Crystal record: BePb2Sn3Te6 (C2/m)

This crystal was derived from MgPb2Sn3Te6 (C2/m) by replacing Mg by Be.

Structure relaxed by r2SCAN in our DFT code. Also run on that structure: the hybrid HSE06 (our DFT code). Relaxed separately: PBEsol (our DFT code) and the machine-learned potential PET-OMat-S.

Computing times, on virtual CPUs of a shared AMD EPYC server
Method | k-points | One run
r2SCAN (our DFT code) | 7×4×7 | 2 min on 2 CPUs
r2SCAN (VASP) | 7×4×7 | not given
PBEsol (our DFT code) | 7×4×7 | 82 s on 2 CPUs
HSE12s+SOC (our DFT code) | 4×2×4 | 4.3 min on 12 CPUs
HSE06 (our DFT code) | 7×4×7 | 89 s on 16 CPUs
PET-OMat-S | n/a | under 1 s on 1 CPU
One run is the wall time to compute the 12-atom cell from scratch, at fixed geometry with those k-points, plus any analysis of its bands, orbitals and charges, which differs between methods.

A machine-learned potential finds that this structure, once disturbed, distorts and gains at least 50 meV per atom. Spin-orbit coupling is left out of the properties listed below, though the crystal holds Pb and Te.

The crystal is monoclinic (C2/m). Its primitive cell in POSCAR format:
BePb2Sn3Te6
1.0
0 4.533 0
-2.3943 0 8.7157
9.8396 -2.2665 -0.3683
Be Sn Te Pb
1 3 6 2
Direct
0 0 0
0 0.5 0
0.3384 0.142 0.6769
0.6616 0.858 0.3231
0.1281 0.0828 0.2562
0.8719 0.9172 0.7438
0.168 0.6157 0.336
0.832 0.3843 0.664
0.4934 0.2434 0.9868
0.5066 0.7566 0.0132
0.3364 0.654 0.6727
0.6636 0.346 0.3273

Be has 6 Te at 2.41 to 3.19 Å.

Property | r2SCAN | HSE06 | PBEsol | PET-OMat-S
Band gap (eV) | 0.15 | 0.31 | 0.00 | n/a
Formation energy (eV/atom) | −0.247 | n/a | −0.207 | −0.230
Volume per atom (Å³) | 32.06 | n/a | 29.99 | 32.54
Bulk modulus (GPa) | n/a | n/a | n/a | 26

At 0 K, PET-OMat-S finds it unstable, with imaginary vibration at the zone centre (down to 242i cm⁻¹).